Relaxed structures: Ni3ZnC

In Ni3ZnC, one Zn atom in 8 was replaced by Li or Al. All runs used one cell of 40 atoms, in which the atoms and the lattice relaxed.

Ni3ZnC (Pm-3m), relaxed in r2SCAN+rVV10:
{"group": "Pm-3m", "cell": {"a": 3.721}, "sites": [["C", "1b", 0.5, 0.5, 0.5], ["Ni", "3c", 0, 0.5, 0.5], ["Zn", "1a", 0, 0, 0]]}

Ni3ZnC (Pm-3m), relaxed in HSE06:
{"group": "Pm-3m", "cell": {"a": 3.73}, "sites": [["C", "1b", 0.5, 0.5, 0.5], ["Ni", "3c", 0, 0.5, 0.5], ["Zn", "1a", 0, 0, 0]]}

Li substituting for Zn in Ni3ZnC (Pm-3m), 1 in 8, relaxed in r2SCAN:
{"group": "Pm-3m", "cell": {"a": 7.473}, "sites": [["C", "8g", 0.246, 0.246, 0.246], ["Li", "1a", 0, 0, 0], ["Ni", "12i", 0, 0.2665, 0.2665], ["Ni", "12j", 0.251, 0.251, 0.5], ["Zn", "1b", 0.5, 0.5, 0.5], ["Zn", "3c", 0, 0.5, 0.5], ["Zn", "3d", 0, 0, 0.5]]}

Li substituting for Zn in Ni3ZnC (Pm-3m), 1 in 8, relaxed in PBEsol:
{"group": "Pm-3m", "cell": {"a": 7.448}, "sites": [["C", "8g", 0.2464, 0.2464, 0.2464], ["Li", "1a", 0, 0, 0], ["Ni", "12i", 0, 0.2656, 0.2656], ["Ni", "12j", 0.2507, 0.2507, 0.5], ["Zn", "1b", 0.5, 0.5, 0.5], ["Zn", "3c", 0, 0.5, 0.5], ["Zn", "3d", 0, 0, 0.5]]}

Li substituting for Zn in Ni3ZnC (Pm-3m), 1 in 8, relaxed in r2SCAN+rVV10:
{"group": "Pm-3m", "cell": {"a": 7.451}, "sites": [["C", "8g", 0.2456, 0.2456, 0.2456], ["Li", "1a", 0, 0, 0], ["Ni", "12i", 0, 0.2672, 0.2672], ["Ni", "12j", 0.2518, 0.2518, 0.5], ["Zn", "1b", 0.5, 0.5, 0.5], ["Zn", "3c", 0, 0.5, 0.5], ["Zn", "3d", 0, 0, 0.5]]}

Li substituting for Zn in Ni3ZnC (Pm-3m), 1 in 8, relaxed in HSE06:
{"group": "Pm-3m", "cell": {"a": 7.465}, "sites": [["C", "8g", 0.2469, 0.2469, 0.2469], ["Li", "1a", 0, 0, 0], ["Ni", "12i", 0, 0.2638, 0.2638], ["Ni", "12j", 0.2476, 0.2476, 0.5], ["Zn", "1b", 0.5, 0.5, 0.5], ["Zn", "3c", 0, 0.5, 0.5], ["Zn", "3d", 0, 0, 0.5]]}

Al substituting for Zn in Ni3ZnC (Pm-3m), 1 in 8, relaxed in r2SCAN:
{"group": "Pm-3m", "cell": {"a": 7.467}, "sites": [["Al", "1a", 0, 0, 0], ["C", "8g", 0.2505, 0.2505, 0.2505], ["Ni", "12i", 0, 0.2438, 0.2438], ["Ni", "12j", 0.2521, 0.2521, 0.5], ["Zn", "1b", 0.5, 0.5, 0.5], ["Zn", "3c", 0, 0.5, 0.5], ["Zn", "3d", 0, 0, 0.5]]}

Al substituting for Zn in Ni3ZnC (Pm-3m), 1 in 8, relaxed in PBEsol:
{"group": "Pm-3m", "cell": {"a": 7.443}, "sites": [["Al", "1a", 0, 0, 0], ["C", "8g", 0.2505, 0.2505, 0.2505], ["Ni", "12i", 0, 0.2448, 0.2448], ["Ni", "12j", 0.2519, 0.2519, 0.5], ["Zn", "1b", 0.5, 0.5, 0.5], ["Zn", "3c", 0, 0.5, 0.5], ["Zn", "3d", 0, 0, 0.5]]}

Al substituting for Zn in Ni3ZnC (Pm-3m), 1 in 8, relaxed in r2SCAN+rVV10:
{"group": "Pm-3m", "cell": {"a": 7.446}, "sites": [["Al", "1a", 0, 0, 0], ["C", "8g", 0.2505, 0.2505, 0.2505], ["Ni", "12i", 0, 0.2436, 0.2436], ["Ni", "12j", 0.2525, 0.2525, 0.5], ["Zn", "1b", 0.5, 0.5, 0.5], ["Zn", "3c", 0, 0.5, 0.5], ["Zn", "3d", 0, 0, 0.5]]}

Al substituting for Zn in Ni3ZnC (Pm-3m), 1 in 8, relaxed in HSE06:
{"group": "Pm-3m", "cell": {"a": 7.461}, "sites": [["Al", "1a", 0, 0, 0], ["C", "8g", 0.2504, 0.2504, 0.2504], ["Ni", "12i", 0, 0.2426, 0.2426], ["Ni", "12j", 0.2522, 0.2522, 0.5], ["Zn", "1b", 0.5, 0.5, 0.5], ["Zn", "3c", 0, 0.5, 0.5], ["Zn", "3d", 0, 0, 0.5]]}
